Orthorhombic WVB2 from first principles

This crystal was modelled from WVC2 (Pmm2; itself made from WN by substitution) by replacing C by B.

GPAW relaxed the cell in PBE, with GPAW's PBE PAW data sets, plane waves to 500 eV, Gaussian smearing of 0.1 eV. A copy was also relaxed with the machine-learned potential PET-OMAD-S.

Computing times, on virtual CPUs of a shared server
Method | k-points | Work | Runs | Total CPU time
PBE (GPAW) | 10×11×6 or 12×12×7 | 5 cells of 4 atoms, relaxed | 28 | 42 min
PET-OMAD-S | n/a | 5 cells of 4 atoms, relaxed, some with phonons and elastic constants | 129 | 0.7 min
This crystal was computed as one of a series. A total includes any relaxation, mostly from another method's geometry, and further runs for band edges, spin states, other properties or references, whose cells and meshes can differ.

An atom moved by 1.0 Å as the cell relaxed, so its bonds may not be those that it was built with. The cell's proportions changed by 24% as it relaxed. A machine-learned potential finds that this structure, once disturbed, distorts and gains at least 509 meV per atom. The density of states is a broadened average over interpolated bands, and can be 20% or more from the value at the Fermi level itself. The Fermi velocity is from interpolated bands, which at times puts it 10 to 20% too low.

The crystal is orthorhombic (Pmm2). Its primitive cell in POSCAR format:
WVB2
1.0
2.9641 0 0
0 3.1739 0
0 0 4.6011
B V W
2 1 1
Direct
0.5 0 0.0571
0 0 0.2602
0 0.5 0.9173
0.5 0.5 0.4321

At 0 K, PET-OMAD-S finds it unstable against strain.

Formation energy (eV/atom): PBE gives −0.136, PET-OMAD-S gives −0.185
Volume per atom (Å³): PBE gives 10.82, PET-OMAD-S gives 10.76
Density of states at E_F (states/eV per atom): PBE gives 0.59
Mean Fermi velocity (10⁵ m/s): PBE gives 3.9

It has no band gap in PBE, and the states at the Fermi level are mainly V d and W d.